Crystal record: LaAgIn2 (R3m)

This crystal was modelled from SrAgIn2 (R3m) by replacing Sr by La.

r2SCAN: meta-GGA DFT (our DFT code), gave the structure
HSE06: hybrid DFT (our DFT code), relaxed for itself
PBEsol: plane-wave DFT (our DFT code), relaxed for itself
PET-OMAD-S: machine-learned potential, relaxed for itself

Computing times, on virtual CPUs of a shared AMD EPYC server
Method | k-points | One run
r2SCAN (our DFT code) | 9×9×9 | 59 s on 1 CPU
PBEsol (our DFT code) | 9×9×9 | 30 s on 1 CPU
MS0 (VASP) | 9×9×9 | not given
r2SCAN+SOC (our DFT code) | 9×9×9 | 2 min on 1 CPU
HSE06 (our DFT code) | 9×9×9 | 37 s on 8 CPUs
PET-OMAD-S | n/a | under 1 s on 1 CPU
One run is the wall time to compute the 4-atom cell from scratch, at fixed geometry with those k-points, plus any analysis of its bands, orbitals and charges, which differs between methods.

An atom moved by 0.8 Å as the cell relaxed, so its bonds may not be those that it was built with. The cell's proportions changed by 48% as it relaxed. To within 0.02 Å, the relaxed crystal has the higher symmetry F-43m. In a test of crystals so near a higher symmetry, about one in twenty had stopped over 1 meV per atom short of its minimum.

The crystal is trigonal, R3m (No. 160, hexagonal axes), with a = 5.219 Å, c = 12.787 Å. Its sites are La 3a (0, 0, 0.0061); Ag 3a (0, 0, 0.2561); In 3a (0, 0, 0.5062), 3a (0, 0, 0.7562).

Property | r2SCAN | HSE06 | PBEsol | PET-OMAD-S
Formation energy (eV/atom) | −0.401 | −0.402 | −0.362 | −0.313
Volume per atom (Å³) | 25.14 | 25.30 | 24.16 | 24.27
Bulk modulus (GPa) | n/a | n/a | 64 | n/a
Shear modulus (GPa) | n/a | n/a | 14 | n/a
Debye temperature from elasticity (K) | n/a | n/a | 153 | n/a
Highest TO phonon at Γ (cm⁻¹) | n/a | 136 | 140 | 133

It has no band gap in r2SCAN. It has none in HSE06 either.

At 0 K, PBEsol finds no imaginary vibration at the zone centre, though PET-OMAD-S finds it unstable against strain.